Computed properties of BaCaZnAu2 (I-4m2)

BaCaZnAu2 was modelled from BaCaMgAu2 (I-4m2) by replacing Mg by Zn.

Method
r2SCAN: meta-GGA DFT (our DFT code), gave the structure
PBEsol: plane-wave DFT (our DFT code), relaxed for itself

Computing times, on virtual CPUs of a shared AMD EPYC server
Method | k-points | One run
r2SCAN (our DFT code) | 8×8×8 | 94 s on 1 CPU
PBEsol (our DFT code) | 8×8×8 | 53 s on 1 CPU
MS2 (VASP) | 8×8×8 | not given
r2SCAN-L (VASP) | 8×8×8 | not given
HSE06 (our DFT code) | 7×7×7 | 89 s on 6 CPUs
HSE12s (our DFT code) | 7×7×7 | 59 s on 6 CPUs
One run is the wall time to compute the 5-atom cell from scratch, at fixed geometry with those k-points, plus any analysis of its bands, orbitals and charges, which differs between methods.

The plasma energy is the unscreened one, from the bands' slopes on the Fermi surface, which was sampled on a fine grid of its own, and not on the k-mesh. It is not the plasmon's energy, which is shifted by transitions between bands. Among metals that have been measured, Drude fits to optical data mostly come within 10% of such values for simple and noble metals. They are up to about 40% lower for transition metals and their compounds, and lower still for strongly correlated ones. The mean over directions is a root mean square. Spin-orbit coupling can matter with Au: in tests on metals with 5d elements, it lowered the plasma energy by 5% typically and 17% at most. The resistivity is only the part that phonons cause in a perfect, ordered crystal, by the Boltzmann equation with harmonic phonons and no thermal expansion. In tests, half of 74 compounds measured 1.1 to 2 times r2SCAN's value, or 1.2 to 2.1 times PBEsol's, in part from their defects. A quarter measured more, carbides often several times as much, and a few about a third less than was computed. Spin-orbit coupling is left out, and can matter with Au: in tests with Ta, W, Re, Ir and Pt, leaving it out put the resistivity 4 to 36% low. The mean over directions is the inverse of the mean conductivity, and is near a polycrystal's value.

Properties
Formation energy (eV/atom): r2SCAN gives −0.620, PBEsol gives −0.548
Volume per atom (Å³): r2SCAN gives 26.38, PBEsol gives 25.39
Resistivity from phonons at 300 K (mean over directions), in μΩ cm: PBEsol gives 61.4
Drude plasma energy (mean over directions), in eV: r2SCAN gives 3.86, PBEsol gives 3.98

It has no band gap in r2SCAN. It has none in HSE06 or HSE12s either.

Stability
At 0 K, r2SCAN finds an imaginary vibration in a supercell of 135 atoms, which may only come from too few k-points, though PBEsol finds no imaginary vibration in a supercell of 135 atoms.

Structure
The crystal is tetragonal (I-4m2). Its primitive cell in JSON:
{"lattice_angstrom": [[0.0, -4.4454, 0.0], [-4.4454, 0.0, 0.0], [2.2227, -2.2227, -6.6751]], "species": ["Zn", "Ca", "Ba", "Au", "Au"], "fractional": [[0.75, 0.75, 0.5], [0.25, 0.25, 0.5], [0.0, 0.0, 0.0], [0.3913, 0.6087, 0.2174], [0.6087, 0.3913, 0.7826]]}